Relaxed structures: Nb4SiC2

In Nb4SiC2, one Si atom in 6 was replaced by In or Sb. All runs used one cell of 42 atoms, in which the atoms and the lattice relaxed.

Nb4SiC2 (Cmcm), relaxed in r2SCAN:
{"group": "Cmcm", "cell": {"a": 3.299, "b": 10.44, "c": 11.092}, "sites": [["C", "8f", 0, 0.3632, 0.0621], ["Nb", "4a", 0, 0, 0], ["Nb", "4c", 0, 0.4247, 0.25], ["Nb", "8f", 0, 0.2672, 0.6098], ["Si", "4c", 0, 0.1072, 0.25]]}

Nb4SiC2 (Cmcm), relaxed in PBEsol:
{"group": "Cmcm", "cell": {"a": 3.275, "b": 10.366, "c": 11.034}, "sites": [["C", "8f", 0, 0.3638, 0.0619], ["Nb", "4a", 0, 0, 0], ["Nb", "4c", 0, 0.4251, 0.25], ["Nb", "8f", 0, 0.2664, 0.6095], ["Si", "4c", 0, 0.1083, 0.25]]}

Nb4SiC2 (Cmcm), relaxed in r2SCAN+SOC:
{"group": "Cmcm", "cell": {"a": 3.3, "b": 10.438, "c": 11.091}, "sites": [["C", "8f", 0, 0.3632, 0.0621], ["Nb", "4a", 0, 0, 0], ["Nb", "4c", 0, 0.4248, 0.25], ["Nb", "8f", 0, 0.2673, 0.6097], ["Si", "4c", 0, 0.1072, 0.25]]}

Nb4SiC2 (Cmcm), relaxed in HSE06:
{"group": "Cmcm", "cell": {"a": 3.284, "b": 10.376, "c": 11.035}, "sites": [["C", "8f", 0, 0.3629, 0.0622], ["Nb", "4a", 0, 0, 0], ["Nb", "4c", 0, 0.4242, 0.25], ["Nb", "8f", 0, 0.267, 0.6093], ["Si", "4c", 0, 0.1073, 0.25]]}

In substituting for Si in Nb4SiC2 (Cmcm), 1 in 6, relaxed in r2SCAN:
{"group": "Amm2", "cell": {"a": 11.156, "b": 9.931, "c": 10.5}, "sites": [["C", "4c", 0.1892, 0, 0.6981], ["C", "4c", 0.3133, 0, 0.9699], ["C", "8f", 0.1907, 0.1644, 0.1969], ["C", "8f", 0.3137, 0.1666, 0.4708], ["In", "2a", 0, 0, 0.4383], ["Nb", "2a", 0, 0, 0.761], ["Nb", "2b", 0.5, 0, 0.9073], ["Nb", "4c", 0.141, 0, 0.0645], ["Nb", "4c", 0.2591, 0, 0.3297], ["Nb", "4c", 0.361, 0, 0.601], ["Nb", "4d", 0, 0.1727, 0.2454], ["Nb", "4e", 0.5, 0.1672, 0.409], ["Nb", "8f", 0.1463, 0.1701, 0.5716], ["Nb", "8f", 0.2521, 0.1665, 0.8344], ["Nb", "8f", 0.3617, 0.1659, 0.1], ["Si", "2b", 0.5, 0, 0.2279], ["Si", "4d", 0, 0.1712, 0.9416], ["Si", "4e", 0.5, 0.1669, 0.7262]]}

In substituting for Si in Nb4SiC2 (Cmcm), 1 in 6, relaxed in PBEsol:
{"group": "Amm2", "cell": {"a": 11.099, "b": 9.852, "c": 10.424}, "sites": [["C", "4c", 0.1892, 0, 0.6987], ["C", "4c", 0.313, 0, 0.9693], ["C", "8f", 0.1909, 0.1646, 0.1976], ["C", "8f", 0.3136, 0.1666, 0.4701], ["In", "2a", 0, 0, 0.4386], ["Nb", "2a", 0, 0, 0.7612], ["Nb", "2b", 0.5, 0, 0.9072], ["Nb", "4c", 0.1413, 0, 0.0655], ["Nb", "4c", 0.2582, 0, 0.3303], ["Nb", "4c", 0.3607, 0, 0.6003], ["Nb", "4d", 0, 0.1729, 0.2457], ["Nb", "4e", 0.5, 0.1671, 0.4087], ["Nb", "8f", 0.1463, 0.1698, 0.5719], ["Nb", "8f", 0.2519, 0.1667, 0.8344], ["Nb", "8f", 0.3614, 0.1659, 0.0993], ["Si", "2b", 0.5, 0, 0.2267], ["Si", "4d", 0, 0.1711, 0.9428], ["Si", "4e", 0.5, 0.1669, 0.7253]]}

In substituting for Si in Nb4SiC2 (Cmcm), 1 in 6, relaxed in r2SCAN+SOC:
{"group": "Amm2", "cell": {"a": 11.154, "b": 9.932, "c": 10.498}, "sites": [["C", "4c", 0.1891, 0, 0.698], ["C", "4c", 0.3133, 0, 0.9699], ["C", "8f", 0.1907, 0.1644, 0.1969], ["C", "8f", 0.3137, 0.1666, 0.4707], ["In", "2a", 0, 0, 0.4385], ["Nb", "2a", 0, 0, 0.7609], ["Nb", "2b", 0.5, 0, 0.9072], ["Nb", "4c", 0.141, 0, 0.0646], ["Nb", "4c", 0.2591, 0, 0.3297], ["Nb", "4c", 0.361, 0, 0.601], ["Nb", "4d", 0, 0.1726, 0.2457], ["Nb", "4e", 0.5, 0.1672, 0.409], ["Nb", "8f", 0.1462, 0.1702, 0.5715], ["Nb", "8f", 0.252, 0.1665, 0.8344], ["Nb", "8f", 0.3618, 0.1659, 0.1], ["Si", "2b", 0.5, 0, 0.2279], ["Si", "4d", 0, 0.1711, 0.9415], ["Si", "4e", 0.5, 0.1669, 0.7262]]}

In substituting for Si in Nb4SiC2 (Cmcm), 1 in 6, relaxed in HSE06:
{"group": "Amm2", "cell": {"a": 11.102, "b": 9.884, "c": 10.432}, "sites": [["C", "4c", 0.1891, 0, 0.6979], ["C", "4c", 0.3135, 0, 0.9703], ["C", "8f", 0.1905, 0.1645, 0.1965], ["C", "8f", 0.314, 0.1665, 0.4711], ["In", "2a", 0, 0, 0.4384], ["Nb", "2a", 0, 0, 0.7607], ["Nb", "2b", 0.5, 0, 0.9079], ["Nb", "4c", 0.1416, 0, 0.0646], ["Nb", "4c", 0.259, 0, 0.3297], ["Nb", "4c", 0.3607, 0, 0.601], ["Nb", "4d", 0, 0.1724, 0.245], ["Nb", "4e", 0.5, 0.1672, 0.4096], ["Nb", "8f", 0.1467, 0.1699, 0.5714], ["Nb", "8f", 0.2521, 0.1665, 0.8343], ["Nb", "8f", 0.3614, 0.1659, 0.1], ["Si", "2b", 0.5, 0, 0.228], ["Si", "4d", 0, 0.1711, 0.9416], ["Si", "4e", 0.5, 0.1669, 0.7262]]}

Sb substituting for Si in Nb4SiC2 (Cmcm), 1 in 6, relaxed in r2SCAN:
{"group": "Amm2", "cell": {"a": 11.147, "b": 9.955, "c": 10.495}, "sites": [["C", "4c", 0.1888, 0, 0.698], ["C", "4c", 0.3135, 0, 0.9702], ["C", "8f", 0.1907, 0.1646, 0.1973], ["C", "8f", 0.3139, 0.1667, 0.4709], ["Nb", "2a", 0, 0, 0.7611], ["Nb", "2b", 0.5, 0, 0.9069], ["Nb", "4c", 0.1419, 0, 0.065], ["Nb", "4c", 0.2585, 0, 0.3307], ["Nb", "4c", 0.3612, 0, 0.6009], ["Nb", "4d", 0, 0.1743, 0.2461], ["Nb", "4e", 0.5, 0.1668, 0.4088], ["Nb", "8f", 0.1459, 0.1701, 0.5707], ["Nb", "8f", 0.2525, 0.1665, 0.8339], ["Nb", "8f", 0.3616, 0.1658, 0.0997], ["Sb", "2a", 0, 0, 0.4374], ["Si", "2b", 0.5, 0, 0.2274], ["Si", "4d", 0, 0.1681, 0.9427], ["Si", "4e", 0.5, 0.1671, 0.7262]]}

Sb substituting for Si in Nb4SiC2 (Cmcm), 1 in 6, relaxed in PBEsol:
{"group": "Amm2", "cell": {"a": 11.094, "b": 9.875, "c": 10.414}, "sites": [["C", "4c", 0.1889, 0, 0.6987], ["C", "4c", 0.3133, 0, 0.9695], ["C", "8f", 0.1909, 0.1648, 0.198], ["C", "8f", 0.3139, 0.1668, 0.4702], ["Nb", "2a", 0, 0, 0.761], ["Nb", "2b", 0.5, 0, 0.9068], ["Nb", "4c", 0.1422, 0, 0.066], ["Nb", "4c", 0.2572, 0, 0.3315], ["Nb", "4c", 0.3608, 0, 0.6002], ["Nb", "4d", 0, 0.1744, 0.2464], ["Nb", "4e", 0.5, 0.1668, 0.4085], ["Nb", "8f", 0.146, 0.1697, 0.571], ["Nb", "8f", 0.2523, 0.1667, 0.8339], ["Nb", "8f", 0.3612, 0.1659, 0.0991], ["Sb", "2a", 0, 0, 0.4378], ["Si", "2b", 0.5, 0, 0.2262], ["Si", "4d", 0, 0.1681, 0.9437], ["Si", "4e", 0.5, 0.1671, 0.7252]]}

Sb substituting for Si in Nb4SiC2 (Cmcm), 1 in 6, relaxed in r2SCAN+SOC:
{"group": "Amm2", "cell": {"a": 11.15, "b": 9.955, "c": 10.488}, "sites": [["C", "4c", 0.1887, 0, 0.6978], ["C", "4c", 0.3135, 0, 0.9703], ["C", "8f", 0.1907, 0.1646, 0.1974], ["C", "8f", 0.3139, 0.1668, 0.4709], ["Nb", "2a", 0, 0, 0.7607], ["Nb", "2b", 0.5, 0, 0.9071], ["Nb", "4c", 0.142, 0, 0.065], ["Nb", "4c", 0.2586, 0, 0.3308], ["Nb", "4c", 0.3611, 0, 0.601], ["Nb", "4d", 0, 0.1745, 0.2462], ["Nb", "4e", 0.5, 0.1669, 0.4087], ["Nb", "8f", 0.1459, 0.1701, 0.5704], ["Nb", "8f", 0.2525, 0.1664, 0.8339], ["Nb", "8f", 0.3616, 0.1659, 0.1], ["Sb", "2a", 0, 0, 0.4372], ["Si", "2b", 0.5, 0, 0.2275], ["Si", "4d", 0, 0.1679, 0.9427], ["Si", "4e", 0.5, 0.167, 0.7262]]}

Sb substituting for Si in Nb4SiC2 (Cmcm), 1 in 6, relaxed in HSE06:
{"group": "Amm2", "cell": {"a": 11.082, "b": 9.91, "c": 10.43}, "sites": [["C", "4c", 0.1887, 0, 0.6978], ["C", "4c", 0.3136, 0, 0.9704], ["C", "8f", 0.1904, 0.1647, 0.197], ["C", "8f", 0.3141, 0.1668, 0.4711], ["Nb", "2a", 0, 0, 0.7607], ["Nb", "2b", 0.5, 0, 0.9072], ["Nb", "4c", 0.1423, 0, 0.0654], ["Nb", "4c", 0.2573, 0, 0.3311], ["Nb", "4c", 0.3607, 0, 0.6005], ["Nb", "4d", 0, 0.1737, 0.2465], ["Nb", "4e", 0.5, 0.1668, 0.409], ["Nb", "8f", 0.1462, 0.1699, 0.5707], ["Nb", "8f", 0.2522, 0.1666, 0.8339], ["Nb", "8f", 0.3611, 0.1659, 0.0993], ["Sb", "2a", 0, 0, 0.438], ["Si", "2b", 0.5, 0, 0.2271], ["Si", "4d", 0, 0.168, 0.9427], ["Si", "4e", 0.5, 0.1671, 0.726]]}
